Relaxed structures from a DFT study of Er on Zr's site in ZrO2 (P21/c)

They can include metastable forms and reference structures, such as a clean host or a free molecule. Learned potentials proposed many of the starting structures, and made any amorphous part.

A periodic cell (ErO48Zr23, charge +2, net moment 1 μB), relaxed in HSE06:
72
Lattice="6.0144 -5.2253 -5.2696 6.0144 5.2253 -5.2696 3.4302 0 10.5104" pbc="T T T"
O 8.504 0.835 -7.091
Zr 10.191 -0.254 -6.781
Zr 7.324 2.376 -6.394
O 9.01 -1.851 -5.921
O 10.871 1.281 -5.352
O 6.134 3.821 -5.257
O 6.289 -1.317 -5.159
O 11.417 -1.237 -5.166
O 8.063 1.752 -4.465
Zr 9.775 2.82 -4.156
Zr 10.012 -2.328 -4.128
Zr 6.911 0.205 -3.763
Zr 12.099 0.258 -3.769
O 8.684 -0.871 -3.456
O 8.051 -3.286 -3.365
O 5.34 1.301 -2.77
O 10.532 1.349 -2.756
O 5.339 -3.893 -2.634
O 5.783 -1.316 -2.539
O 10.999 -1.318 -2.539
O 5.724 3.808 -2.497
O 8.038 -3.821 -2.16
O 12.932 0.985 -1.965
O 7.707 0.931 -1.892
O 2.477 0.898 -1.775
Zr 14.547 -0.25 -1.595
Zr 9.388 -0.203 -1.554
Zr 4.185 -0.194 -1.545
Zr 6.308 -2.728 -1.069
Zr 6.502 2.368 -1.142
O 3.019 -1.724 -0.787
O 8.114 -1.657 -0.824
O 8.175 3.628 -0.833
O 10.11 1.271 -0.154
O 4.916 1.289 -0.127
O 5.348 -1.276 0.1
O 10.488 -1.293 0.074
O 7.321 -3.661 0.532
O 12.493 1.626 0.742
O 7.29 1.691 0.717
Zr 8.934 -2.409 0.996
Zr 8.969 2.834 1.061
Er 0.763 -0.004 1.48
Zr 6.103 0.223 1.494
Zr 11.209 0.209 1.482
O 7.725 -0.982 1.823
O 7.743 4.27 1.849
O 12.86 -0.982 1.889
O 2.724 -0.813 1.868
O 9.635 -3.879 2.409
O 9.649 1.341 2.456
O 4.581 1.355 2.479
O 10.066 -1.333 2.673
O 10.098 3.883 2.698
O 5.029 -1.355 2.763
O 6.87 0.921 3.367
Zr 3.561 -0.287 3.72
Zr 8.514 -0.224 3.706
Zr 10.692 -2.752 3.977
Zr 5.644 2.394 4.137
Zr 5.683 -2.869 4.154
O 7.357 -1.7 4.506
O 7.244 3.585 4.494
O 9.362 -3.928 5.076
O 4.08 1.237 5.081
O 9.196 1.211 5.11
O 4.551 -1.303 5.362
O 6.381 1.665 6.019
Zr 8.045 2.766 6.336
Zr 8.13 -2.399 6.36
Zr 5.183 0.186 6.772
O 6.882 -0.929 7.106

A periodic cell (ErO48Zr23, charge +1), relaxed in DD-RSH-CAM:
72
Lattice="6.0144 -5.2253 -5.2696 6.0144 5.2253 -5.2696 3.4302 0 10.5104" pbc="T T T"
O 8.514 0.845 -7.105
Zr 10.191 -0.258 -6.762
Zr 7.331 2.38 -6.39
O 8.983 -1.842 -5.905
O 10.931 1.268 -5.393
O 6.268 -1.311 -5.151
O 6.132 3.821 -5.248
O 11.365 -1.254 -5.129
O 8.092 1.731 -4.513
Zr 9.813 2.806 -4.186
Zr 9.906 -2.34 -4.065
Zr 6.929 0.226 -3.763
Zr 12.095 0.245 -3.783
O 8.075 -3.393 -3.481
O 8.692 -0.795 -3.442
O 5.347 1.313 -2.776
O 10.562 1.357 -2.781
O 5.309 -3.876 -2.668
O 5.788 -1.308 -2.538
O 10.957 -1.335 -2.512
O 5.708 3.822 -2.465
O 7.981 -3.955 -2.149
O 12.925 0.979 -1.967
O 7.705 0.975 -1.901
O 2.487 0.906 -1.795
Zr 14.538 -0.252 -1.584
Zr 9.378 -0.18 -1.55
Zr 4.2 -0.202 -1.544
Zr 6.398 -2.759 -1.137
Zr 6.478 2.378 -1.116
O 3.018 -1.706 -0.79
O 8.126 -1.61 -0.797
O 8.148 3.636 -0.79
O 10.119 1.289 -0.17
O 4.919 1.274 -0.124
O 5.367 -1.291 0.089
O 10.489 -1.275 0.097
O 7.328 -3.646 0.547
O 12.485 1.636 0.728
O 7.296 1.678 0.716
Zr 8.936 -2.394 0.996
Zr 8.962 2.842 1.059
Er 0.811 0.034 1.502
Zr 6.1 0.215 1.493
Zr 11.221 0.219 1.486
O 7.73 -0.979 1.846
O 12.856 -0.985 1.9
O 2.723 -0.94 1.889
O 7.73 4.263 1.868
O 9.651 -3.876 2.398
O 9.667 1.347 2.446
O 4.596 1.34 2.485
O 10.062 -1.334 2.693
O 10.082 3.892 2.703
O 5.03 -1.337 2.773
O 6.887 0.938 3.36
Zr 3.507 -0.28 3.698
Zr 8.514 -0.222 3.711
Zr 10.689 -2.761 3.985
Zr 5.687 -2.853 4.141
Zr 5.642 2.386 4.139
O 7.349 -1.688 4.512
O 7.237 3.591 4.51
O 9.346 -3.933 5.053
O 9.213 1.217 5.102
O 4.096 1.25 5.076
O 4.524 -1.29 5.365
O 6.4 1.657 6.01
Zr 8.049 2.783 6.342
Zr 8.131 -2.397 6.364
Zr 5.186 0.193 6.765
O 6.883 -0.931 7.112

A periodic cell (ErO48Zr23, charge -1), relaxed in DD-RSH-CAM:
72
Lattice="6.0144 -5.2253 -5.2696 6.0144 5.2253 -5.2696 3.4302 0 10.5104" pbc="T T T"
O 8.538 0.901 -7.127
Zr 10.259 -0.205 -6.81
Zr 7.369 -2.829 -6.371
Zr 7.342 2.392 -6.374
O 9.066 -1.672 -6.076
O 10.963 1.256 -5.39
O 6.165 3.87 -5.22
O 6.232 -1.27 -5.131
O 11.395 -1.268 -5.138
O 8.161 -3.427 -4.546
O 8.118 1.71 -4.499
Zr 9.818 -2.377 -4.19
Zr 9.845 2.826 -4.164
Zr 6.925 0.222 -3.748
Zr 12.075 0.223 -3.747
O 8.635 -0.884 -3.419
O 5.363 1.316 -2.787
O 10.519 1.343 -2.771
O 5.294 -3.83 -2.709
O 5.818 -1.33 -2.503
O 10.946 -1.332 -2.505
O 5.731 3.818 -2.48
O 2.548 0.905 -1.864
O 7.695 0.916 -1.866
O 12.841 0.902 -1.87
O 7.738 -4.289 -1.767
Zr 14.543 -0.228 -1.559
Zr 4.246 -0.233 -1.538
Zr 9.391 -0.218 -1.539
Zr 6.499 -2.846 -1.107
Zr 6.483 2.381 -1.112
O 3.032 -1.7 -0.776
O 8.194 -1.688 -0.779
O 8.187 3.514 -0.782
O 4.941 1.267 -0.152
O 10.088 1.275 -0.151
O 5.366 -1.27 0.127
O 10.517 -1.267 0.122
O 7.25 -3.494 0.803
O 7.261 1.702 0.772
O 12.412 1.714 0.761
Zr 8.964 -2.387 1.09
Zr 8.959 2.835 1.083
Er 0.908 0.182 1.515
Zr 6.062 0.218 1.523
Zr 11.215 0.228 1.507
O 7.772 -0.898 1.84
O 12.915 -0.891 1.804
O 7.76 4.318 1.835
O 2.724 -0.961 1.903
O 9.668 -3.889 2.458
O 4.516 1.347 2.481
O 9.651 1.347 2.475
O 10.087 -1.338 2.746
O 10.094 3.886 2.725
O 5.014 -1.344 2.776
O 6.839 0.914 3.395
Zr 3.386 -0.232 3.733
Zr 8.531 -0.228 3.721
Zr 5.644 -2.834 4.149
Zr 5.623 2.391 4.138
O 7.331 -1.696 4.476
O 7.286 3.533 4.461
O 9.183 -3.916 5.044
O 9.223 1.248 5.104
O 4.086 1.277 5.122
O 4.503 -1.272 5.385
O 6.402 1.694 6.016
Zr 8.084 2.823 6.335
Zr 8.115 -2.398 6.356
Zr 5.202 0.218 6.774
O 6.904 -0.916 7.103

A periodic cell (ErO48Zr23, net moment 1 μB), relaxed in DD-RSH-CAM:
72
Lattice="6.0144 -5.2253 -5.2696 6.0144 5.2253 -5.2696 3.4302 0 10.5104" pbc="T T T"
O 8.521 0.888 -7.129
Zr 10.228 -0.203 -6.805
Zr 7.338 2.386 -6.371
O 9.068 -1.69 -6.042
O 10.962 1.264 -5.392
O 6.148 3.834 -5.215
O 6.266 -1.31 -5.14
O 11.435 -1.241 -5.138
O 8.212 -3.477 -4.509
O 8.123 1.69 -4.495
Zr 9.974 -2.308 -4.166
Zr 9.838 2.828 -4.172
Zr 6.928 0.201 -3.754
Zr 12.111 0.269 -3.743
O 8.625 -0.982 -3.421
O 5.371 1.296 -2.781
O 10.525 1.345 -2.774
O 5.273 -3.838 -2.71
O 5.809 -1.335 -2.512
O 10.98 -1.309 -2.519
O 5.708 3.797 -2.47
O 7.71 0.902 -1.887
O 12.862 0.926 -1.87
O 7.732 -4.271 -1.801
O 2.521 0.91 -1.777
Zr 4.239 -0.233 -1.528
Zr 9.401 -0.22 -1.54
Zr 14.546 -0.233 -1.548
Zr 6.49 -2.841 -1.12
Zr 6.504 2.361 -1.127
O 3.035 -1.722 -0.786
O 8.188 -1.673 -0.783
O 8.19 3.512 -0.805
O 10.09 1.278 -0.156
O 4.921 1.29 -0.137
O 5.364 -1.258 0.116
O 10.52 -1.261 0.103
O 7.261 -3.479 0.783
O 7.254 1.706 0.762
O 12.414 1.72 0.758
Zr 8.961 -2.374 1.061
Zr 8.955 2.838 1.081
Zr 6.061 0.211 1.525
Zr 11.216 0.238 1.494
Er 0.831 0.095 1.554
O 7.767 -0.894 1.839
O 12.906 -0.899 1.809
O 7.772 4.33 1.837
O 2.728 -0.924 1.865
O 9.672 -3.865 2.452
O 4.533 1.378 2.484
O 9.647 1.355 2.473
O 10.086 -1.328 2.724
O 10.095 3.893 2.733
O 5.002 -1.335 2.775
O 6.838 0.915 3.4
Zr 3.378 -0.215 3.719
Zr 8.516 -0.217 3.716
Zr 5.641 -2.822 4.148
Zr 10.754 -2.785 4.065
Zr 5.625 2.388 4.153
O 7.338 -1.689 4.484
O 7.282 3.53 4.469
O 9.234 -3.922 5.052
O 9.222 1.22 5.114
O 4.078 1.275 5.118
O 4.499 -1.265 5.39
O 6.38 1.688 6.039
Zr 8.063 2.795 6.345
Zr 8.107 -2.397 6.358
Zr 5.185 0.2 6.783
O 6.897 -0.903 7.114

A periodic cell (ErO48Zr23, charge +3), relaxed in DD-RSH-CAM:
72
Lattice="6.0144 -5.2253 -5.2696 6.0144 5.2253 -5.2696 3.4302 0 10.5104" pbc="T T T"
O 8.512 0.875 -7.062
Zr 10.139 -0.302 -6.753
Zr 7.336 2.409 -6.349
O 9.006 -1.795 -5.943
O 10.906 1.263 -5.358
O 11.421 -1.255 -5.154
O 6.105 3.812 -5.249
O 6.244 -1.327 -5.141
O 8.087 1.825 -4.379
Zr 9.918 2.629 -4.255
O 8.298 -3.638 -4.194
Zr 10.007 -2.312 -4.105
Er 6.437 -5.114 -3.808
Zr 12.15 0.205 -3.77
Zr 6.936 0.186 -3.736
O 8.687 -0.884 -3.45
O 5.362 1.295 -2.759
O 10.581 1.3 -2.76
O 5.255 -3.767 -2.631
O 5.812 -1.276 -2.538
O 11.013 -1.309 -2.517
O 5.696 3.785 -2.456
O 7.924 -4.461 -2.13
O 12.929 0.964 -1.97
O 7.702 0.871 -1.853
O 2.515 0.935 -1.806
Zr 14.535 -0.27 -1.608
Zr 9.409 -0.221 -1.551
Zr 4.223 -0.182 -1.508
Zr 6.414 -2.701 -1.118
Zr 6.527 2.355 -1.135
O 8.206 -1.764 -0.876
O 8.258 3.538 -0.894
O 2.986 -1.601 -0.604
O 10.114 1.264 -0.155
O 4.962 1.262 -0.103
O 5.423 -1.327 0.064
O 10.491 -1.288 0.113
O 7.326 -3.65 0.538
O 12.447 1.648 0.715
O 7.296 1.7 0.743
Zr 8.944 -2.42 1.033
Zr 8.999 2.777 1.077
Zr 6.115 0.241 1.513
Zr 11.217 0.204 1.5
O 7.722 -0.992 1.828
O 7.791 4.269 1.81
O 12.925 -0.916 1.853
O 2.491 0.48 1.87
O 9.655 -3.886 2.442
O 9.658 1.321 2.464
O 4.626 1.397 2.541
O 4.732 -1.347 2.632
O 10.08 -1.361 2.72
O 10.108 3.862 2.726
O 6.873 0.892 3.375
Zr 8.532 -0.228 3.713
Zr 3.603 -0.257 3.915
Zr 10.689 -2.794 4.045
Zr 5.683 -2.899 4.149
Zr 5.664 2.404 4.149
O 7.284 -1.656 4.5
O 7.261 3.551 4.476
O 9.189 -3.91 5.019
O 9.256 1.209 5.122
O 4.12 1.243 5.159
O 4.577 -1.303 5.401
O 6.416 1.641 6.017
Zr 8.055 2.721 6.349
Zr 8.061 -2.339 6.354
Zr 5.208 0.206 6.84
O 6.862 -0.953 7.197

A periodic cell (ErO48Zr23, charge +2, net moment 1 μB), relaxed in DD-RSH-CAM:
72
Lattice="6.0144 -5.2253 -5.2696 6.0144 5.2253 -5.2696 3.4302 0 10.5104" pbc="T T T"
O 8.523 0.856 -7.106
Zr 10.206 -0.249 -6.768
Zr 7.326 2.38 -6.39
O 9.005 -1.845 -5.892
O 10.93 1.262 -5.381
O 6.253 -1.28 -5.156
O 6.134 3.836 -5.244
O 11.391 -1.26 -5.137
O 8.109 1.65 -4.512
Zr 9.805 2.79 -4.179
Zr 10.012 -2.453 -4.135
Zr 12.107 0.243 -3.783
Zr 6.785 0.281 -3.774
O 8.606 -0.89 -3.463
O 8.107 -3.296 -3.436
O 5.312 1.338 -2.77
O 10.523 1.304 -2.781
O 5.323 -3.863 -2.661
O 10.906 -1.353 -2.535
O 5.783 -1.292 -2.539
O 5.724 3.839 -2.474
O 8.001 -3.918 -2.157
O 12.92 0.984 -1.976
O 7.707 0.962 -1.928
O 2.484 0.906 -1.78
Zr 14.55 -0.241 -1.584
Zr 4.173 -0.221 -1.535
Zr 9.404 -0.162 -1.482
Zr 6.393 -2.752 -1.125
Zr 6.518 2.387 -1.135
O 3.003 -1.719 -0.77
O 8.127 -1.591 -0.816
O 8.162 3.631 -0.797
O 10.116 1.29 -0.151
O 4.925 1.278 -0.124
O 5.357 -1.298 0.09
O 10.49 -1.269 0.097
O 7.336 -3.645 0.538
O 12.487 1.636 0.73
O 7.301 1.673 0.706
Zr 8.948 -2.411 0.992
Zr 8.961 2.848 1.072
Er 0.826 0.063 1.498
Zr 6.129 0.184 1.485
Zr 11.22 0.226 1.505
O 7.742 -0.996 1.848
O 12.848 -0.976 1.914
O 2.722 -0.932 1.883
O 7.727 4.259 1.873
O 9.655 -3.872 2.397
O 4.615 1.295 2.472
O 9.666 1.35 2.463
O 10.068 -1.331 2.694
O 10.084 3.893 2.706
O 5.026 -1.374 2.766
O 6.891 0.933 3.352
Zr 3.521 -0.285 3.694
Zr 8.51 -0.225 3.708
Zr 10.702 -2.747 3.988
Zr 5.693 -2.854 4.147
Zr 5.651 2.381 4.133
O 7.341 -1.689 4.513
O 7.229 3.611 4.509
O 9.354 -3.907 5.056
O 9.185 1.242 5.111
O 4.098 1.255 5.066
O 4.525 -1.29 5.367
O 6.393 1.67 6.006
Zr 8.029 2.827 6.338
Zr 8.122 -2.398 6.36
Zr 5.189 0.196 6.763
O 6.879 -0.931 7.123

A periodic cell (ErO48Zr23, charge +3), relaxed in HSE06:
72
Lattice="6.0144 -5.2253 -5.2696 6.0144 5.2253 -5.2696 3.4302 0 10.5104" pbc="T T T"
O 8.502 0.868 -7.046
Zr 10.15 -0.294 -6.753
Zr 7.332 2.411 -6.348
O 9.015 -1.806 -5.957
O 10.902 1.263 -5.354
O 6.116 3.826 -5.255
O 6.259 -1.32 -5.15
O 11.438 -1.258 -5.164
O 8.073 1.849 -4.352
O 8.296 -3.653 -4.184
Zr 9.914 2.643 -4.249
Zr 10.014 -2.317 -4.111
Er 6.416 -5.105 -3.813
Zr 12.141 0.208 -3.768
Zr 6.94 0.187 -3.736
O 8.697 -0.877 -3.469
O 5.357 1.29 -2.751
O 10.565 1.306 -2.754
O 5.228 -3.773 -2.621
O 5.828 -1.289 -2.547
O 11.03 -1.305 -2.524
O 5.704 3.783 -2.466
O 7.887 -4.491 -2.104
O 12.925 0.964 -1.965
O 2.51 0.924 -1.788
O 7.695 0.851 -1.835
Zr 14.541 -0.265 -1.614
Zr 9.415 -0.224 -1.553
Zr 4.233 -0.184 -1.507
Zr 6.418 -2.713 -1.122
Zr 6.529 2.356 -1.133
O 8.22 -1.786 -0.897
O 8.272 3.521 -0.911
O 2.988 -1.603 -0.61
O 4.949 1.264 -0.095
O 10.106 1.26 -0.149
O 5.429 -1.321 0.063
O 10.505 -1.29 0.104
O 7.329 -3.655 0.538
O 12.439 1.661 0.726
O 7.289 1.709 0.757
Zr 8.951 -2.421 1.03
Zr 9.002 2.779 1.075
Zr 6.105 0.236 1.517
Zr 11.215 0.206 1.501
O 7.726 -0.988 1.816
O 12.944 -0.892 1.831
O 7.798 4.28 1.793
O 2.486 0.45 1.866
O 9.645 -3.888 2.449
O 9.643 1.322 2.473
O 4.746 -1.341 2.625
O 4.604 1.399 2.551
O 10.093 -1.36 2.707
O 10.12 3.86 2.721
O 6.857 0.878 3.392
Zr 8.539 -0.226 3.71
Zr 3.605 -0.249 3.909
Zr 10.69 -2.794 4.044
Zr 5.674 -2.892 4.149
Zr 5.662 2.409 4.154
O 7.289 -1.657 4.493
O 7.275 3.539 4.459
O 9.17 -3.897 5.027
O 9.245 1.214 5.129
O 4.112 1.243 5.168
O 4.591 -1.303 5.393
O 6.402 1.664 6.04
Zr 8.065 2.723 6.347
Zr 8.065 -2.337 6.35
Zr 5.207 0.205 6.842
O 6.87 -0.941 7.19

A periodic cell (ErO48Zr23, charge +2, net moment 1 μB), relaxed in HSE06:
72
Lattice="6.0144 -5.2253 -5.2696 6.0144 5.2253 -5.2696 3.4302 0 10.5104" pbc="T T T"
O 8.5 0.826 -7.081
Zr 10.207 -0.247 -6.771
Zr 7.322 2.375 -6.389
O 9.008 -1.857 -5.91
O 10.918 1.262 -5.379
O 6.272 -1.286 -5.164
O 11.407 -1.259 -5.151
O 6.157 3.842 -5.248
O 8.1 1.67 -4.48
Zr 9.81 2.794 -4.18
Zr 10.017 -2.429 -4.137
Zr 12.101 0.241 -3.776
Zr 6.801 0.257 -3.763
O 8.623 -0.883 -3.473
O 8.083 -3.249 -3.404
O 5.304 1.334 -2.758
O 10.51 1.311 -2.771
O 5.312 -3.871 -2.66
O 5.788 -1.297 -2.545
O 10.941 -1.348 -2.542
O 5.741 3.839 -2.487
O 7.992 -3.929 -2.137
O 7.696 0.939 -1.899
O 12.905 0.96 -1.945
O 2.461 0.879 -1.752
Zr 14.558 -0.24 -1.585
Zr 4.175 -0.215 -1.536
Zr 9.407 -0.171 -1.505
Zr 6.385 -2.748 -1.125
Zr 6.51 2.387 -1.135
O 3.025 -1.753 -0.802
O 8.137 -1.618 -0.837
O 8.165 3.631 -0.824
O 4.909 1.277 -0.115
O 10.094 1.286 -0.144
O 5.367 -1.287 0.084
O 10.505 -1.271 0.081
O 7.322 -3.631 0.561
O 7.28 1.7 0.731
O 12.467 1.656 0.757
Zr 8.955 -2.415 0.993
Zr 8.967 2.846 1.065
Er 0.82 0.065 1.497
Zr 6.119 0.189 1.49
Zr 11.211 0.22 1.503
O 7.755 -0.972 1.82
O 2.743 -0.885 1.84
O 7.745 4.281 1.848
O 12.868 -0.954 1.887
O 9.634 -3.879 2.412
O 4.594 1.307 2.481
O 9.645 1.346 2.471
O 5.037 -1.374 2.749
O 10.081 -1.336 2.677
O 10.101 3.884 2.695
O 6.87 0.909 3.383
Zr 3.532 -0.28 3.687
Zr 8.519 -0.225 3.705
Zr 10.696 -2.75 3.99
Zr 5.647 2.387 4.139
Zr 5.685 -2.855 4.153
O 7.36 -1.714 4.487
O 7.253 3.586 4.486
O 9.339 -3.908 5.074
O 9.173 1.238 5.125
O 4.081 1.252 5.078
O 4.543 -1.29 5.352
O 6.371 1.697 6.038
Zr 8.042 2.819 6.337
Zr 8.126 -2.405 6.358
Zr 5.183 0.193 6.764
O 6.892 -0.908 7.096

A periodic cell (ErO48Zr23, charge +2, net moment 1 μB), relaxed in DD-RSH-CAM:
72
Lattice="6.0144 -5.2253 -5.2696 6.0144 5.2253 -5.2696 3.4302 0 10.5104" pbc="T T T"
O 8.526 0.862 -7.121
Zr 10.186 -0.252 -6.779
Zr 7.33 2.373 -6.397
O 9.001 -1.836 -5.907
O 10.885 1.292 -5.359
O 6.108 3.801 -5.253
O 6.27 -1.321 -5.15
O 11.406 -1.228 -5.158
O 8.083 1.727 -4.497
Zr 9.77 2.82 -4.155
Zr 10.013 -2.31 -4.123
Zr 6.923 0.205 -3.767
Zr 12.106 0.266 -3.775
O 8.069 -3.319 -3.387
O 8.672 -0.893 -3.428
O 5.357 1.297 -2.784
O 10.551 1.348 -2.769
O 5.357 -3.886 -2.633
O 5.769 -1.312 -2.528
O 10.986 -1.313 -2.528
O 5.701 3.802 -2.485
O 8.049 -3.799 -2.183
O 12.948 1.003 -1.99
O 7.723 0.954 -1.917
O 2.494 0.925 -1.805
Zr 14.537 -0.259 -1.593
Zr 9.382 -0.204 -1.553
Zr 4.181 -0.193 -1.547
Zr 6.308 -2.714 -1.063
Zr 6.51 2.364 -1.145
O 2.999 -1.691 -0.759
O 8.097 -1.63 -0.795
O 8.171 3.632 -0.805
O 10.13 1.271 -0.163
O 4.929 1.298 -0.138
O 5.333 -1.277 0.108
O 10.471 -1.295 0.085
O 7.328 -3.666 0.511
O 12.511 1.605 0.716
O 7.303 1.674 0.697
Zr 8.925 -2.402 0.996
Zr 8.964 2.833 1.067
Er 0.752 -0.024 1.48
Zr 6.109 0.226 1.491
Zr 11.215 0.21 1.48
O 7.712 -0.996 1.849
O 12.844 -1.005 1.911
O 2.707 -0.85 1.91
O 7.73 4.255 1.869
O 9.651 -3.873 2.396
O 9.668 1.341 2.445
O 4.593 1.354 2.465
O 10.052 -1.328 2.688
O 10.081 3.888 2.709
O 5.018 -1.353 2.779
O 6.885 0.943 3.343
Zr 3.56 -0.299 3.731
Zr 8.505 -0.226 3.711
Zr 10.696 -2.749 3.973
Zr 5.691 -2.873 4.149
Zr 5.645 2.39 4.132
O 7.341 -1.681 4.53
O 7.225 3.598 4.515
O 9.38 -3.934 5.061
O 4.094 1.237 5.068
O 9.217 1.206 5.095
O 4.536 -1.307 5.374
O 6.394 1.636 5.99
Zr 8.03 2.757 6.338
Zr 8.124 -2.393 6.363
Zr 5.184 0.188 6.771
O 6.867 -0.948 7.13
